Computed properties of K2VBr6 (Fm-3m)

The starting structure is a calculated one from the Alexandria database (agm002282236).

The geometry is from r2SCAN (our DFT code, 500 eV cutoff) under symmetry constraints. Values from PBEsol (our DFT code) and the machine-learned potential PET-OMat-S follow a separate relaxation.

Computing times, on virtual CPUs of a shared AMD EPYC server
Method | k-points | One run
r2SCAN (our DFT code) | 5×5×5 | 56 s on 1 CPU
r2SCAN (VASP) | 5×5×5 | not given
PBEsol (our DFT code) | 5×5×5 | 28 s on 1 CPU
r2SCAN+SOC (VASP) | 5×5×5 | not given
r2SCAN+D3(BJ)-ATM (our DFT code) | 5×5×5 | 41 s on 1 CPU
HSE06 (VASP) | 3×3×3 | not given
PET-OMat-S | n/a | under 1 s on 1 CPU
PBEsol+DMFT (w2dynamics) | 6×6×6 | not given
One run is the wall time to compute the 9-atom cell from scratch, at fixed geometry with those k-points, plus any analysis of its bands, orbitals and charges, which differs between methods. DMFT's k-points and times are for primitive cells, which can have fewer atoms, and one run covers its bands and all the iterations of its loop.

r2SCAN tends to overstate a metal's moments. r2SCAN often misses the gap of magnetic compounds like this one. The formation energy's elemental references include the Br2 molecule. Bulk K2VBr6 was computed with parallel spins. At its relaxed geometry under PBEsol, the lower of two antiparallel starts ends about 25 meV per magnetic atom higher, and no other order was tried. A review of the runs doubts the band gap from r2SCAN (our DFT code), r2SCAN+SOC (VASP) and r2SCAN+D3(BJ)-ATM (our DFT code), as the run may have ended in a false, metastable or unconverged electronic or spin state.

The crystal is cubic (Fm-3m). Its primitive cell in extended XYZ format, in Å:
9
Lattice="0 5.1583 5.1583 5.1583 0 5.1583 5.1583 5.1583 0" pbc="T T T"
K 2.579 2.579 2.579
K 7.737 7.737 7.737
V 0 0 0
Br 2.481 5.158 5.158
Br 7.836 5.158 5.158
Br 5.158 2.481 5.158
Br 5.158 7.836 5.158
Br 5.158 5.158 2.481
Br 5.158 5.158 7.836

Method | Formation energy (eV/atom) | Spin moment per atom (μB) | Volume per atom (Å³) | Bulk modulus (GPa)
r2SCAN | −1.538 | 0.11 | 30.50 | n/a
PBEsol | −1.365 | 0.11 | 29.14 | 16
PET-OMat-S | −1.361 | n/a | 32.38 | 12

It has no band gap in r2SCAN, and the states at the Fermi level are mainly V d. The hybrid HISS in our DFT code has no result, as its electronic state failed the program's own checks. The hybrid HSE06 in our DFT code has no result, as its electronic state failed the program's own checks. Dynamical mean-field theory (PBEsol+DMFT in w2dynamics; U = 5.8 eV and J = 0.64 eV on V d; a static U of 3 eV on Br p) describes the paramagnet at 600 K. Such results depend on U and J, and some true Mott insulators stay metals. The paramagnet is a bad metal, in which d electrons of V scatter too strongly to form quasiparticles, so it has no mass enhancement. It has unscreened d moments of up to 1.1 μB.

At 0 K, PBEsol finds a vibration that is very soft or unstable.